Monoclinic Ge4Se3Te from first principles

The starting structure is that of GeSe (Pnma), with 1/4 of the Se replaced by Te in one ordered arrangement. Relaxed with rev-vdW-DF2 (VASP) in place of rev-vdW-DF2 (Quantum ESPRESSO), this cell has proportions that differ by 2%, so its geometry is uncertain.

The geometry is from r2SCAN+rVV10 (VASP, 500 eV cutoff) under symmetry constraints. Single-point runs followed with G0W0@PBEsol (VASP).

Computing times, on virtual CPUs of a shared AMD EPYC server
Method | k-points | One run
r2SCAN+rVV10 (VASP) | 3×7×3 | not given
mBEEF (VASP) | 3×7×3 | not given
r2SCAN (GPAW) | 3×7×3 | 9.2 min on 4 CPUs
HSE12s (VASP) | 2×4×2 | not given
HSE06 (VASP) | 2×4×2 | not given
G0W0@PBEsol (VASP) | 2×5×2 | not given
One run is the wall time to compute the 16-atom cell from scratch, at fixed geometry with those k-points, plus any analysis of its bands, orbitals and charges, which differs between methods. Semilocal runs correct the energies, forces and stresses of HSE12s (VASP) and HSE06 (VASP) for a coarse k-mesh, and a single run's time leaves them out.

The G0W0@PBEsol k-mesh misses a band edge, which was reached by a step of 0.10 eV along the r2SCAN+rVV10 bands. Spin-orbit coupling is left out of the properties listed below, though the crystal holds Te.

The crystal is monoclinic (P21/m). Its primitive cell in fractional coordinates:
a, b, c = 9.128, 3.891, 11.198 Å; α, β, γ = 90°, 89.5°, 90°
Ge 0.0391 0.75 0.1297
Ge 0.4402 0.25 0.8616
Ge 0.3121 0.25 0.3817
Ge 0.1928 0.75 0.6191
Ge 0.5598 0.75 0.1384
Ge 0.9609 0.25 0.8703
Ge 0.8072 0.25 0.3809
Ge 0.6879 0.75 0.6183
Se 0.2567 0.75 0.8408
Se 0.009 0.25 0.6458
Se 0.4961 0.75 0.3602
Se 0.7433 0.25 0.1592
Se 0.5039 0.25 0.6398
Se 0.991 0.75 0.3542
Te 0.2477 0.25 0.1404
Te 0.7523 0.75 0.8596

Method | Band gap (eV) | Formation energy (eV/atom) | Volume per atom (Å³) | Harmonic-mean electron mass (m_e)
r2SCAN+rVV10 | 0.83 | −0.152 | 24.85 | 0.260
G0W0@PBEsol | 0.91 | n/a | n/a | n/a

In r2SCAN+rVV10 the gap is nearly direct; the conduction edge is mainly Ge p. In VASP, rev-vdW-DF2 gives a band gap of 0.44 eV (while in Quantum ESPRESSO it gives 0.53 eV). LDA in the program GPAW disagrees on the band gap, giving 0.14 eV. Rev-vdW-DF2 in the program Quantum ESPRESSO disagrees on the band gap, giving 0.53 eV.

A sample of this composition has been made, with a cell that fits R3m (Shekhawat et al., 2021).